Crystal record: HfZrCrC (P-6m2)

HfZrCrC was built from HfTiWC (P-6m2; itself made from Nb2AlC by substitution) by replacing Ti by Zr, then replacing W by Cr.

Method
We optimised the atoms and lattice with plane-wave PBEsol in GPAW, keeping the symmetry. For comparison we relaxed it with the machine-learned potential MACE-MPA-0.

Computing times, on virtual CPUs of a shared server
Method | k-points | One run
PBEsol (GPAW) | 13×13×2 | 3.6 min on 8 CPUs
MACE-MPA-0 | n/a | under 1 s on 1 CPU
One run is the wall time to compute the 8-atom cell from scratch, at fixed geometry with those k-points, plus any analysis of its bands, orbitals and charges, which differs between methods.

A machine-learned potential finds that this structure, once disturbed, distorts and gains at least 41 meV per atom. The density of states is a broadened average over interpolated bands, and can be 20% or more from the value at the Fermi level itself. The formation energy's elemental references include diamond-cubic C. The spins were started parallel, and another order may lie lower.

Properties
Formation energy (eV/atom): MACE-MPA-0 gives −0.186
Spin moment per atom (μB): PBEsol gives 0.10
Volume per atom (Å³): PBEsol gives 15.05, MACE-MPA-0 gives 15.65
Bulk modulus (GPa): MACE-MPA-0 gives 107
Density of states at E_F (states/eV per atom): PBEsol gives 1.08

It has no band gap in PBEsol, and the states at the Fermi level are mainly Cr d and Zr d. In VASP, PBEsol gives a spin moment per atom of 0.03 μB. Local-orbital BLYP in the program SIESTA disagrees on the spin moment per atom, giving 0.42 μB.

Stability
At 0 K, MACE-MPA-0 finds no imaginary vibration in a supercell of 32 atoms.

Structure
data_HfZrCrC
_symmetry_space_group_name_H-M 'P-6m2'
_symmetry_Int_Tables_number 187
_cell_length_a 3.063
_cell_length_b 3.063
_cell_length_c 14.811
_cell_angle_alpha 90
_cell_angle_beta 90
_cell_angle_gamma 120
loop_
_atom_site_label
_atom_site_fract_x
_atom_site_fract_y
_atom_site_fract_z
C1 0 0 0.2228
Zr1 0.3333 0.6667 0.5
Zr2 0.6667 0.3333 0
Hf1 0.6667 0.3333 0.3161
Cr1 0.3333 0.6667 0.1602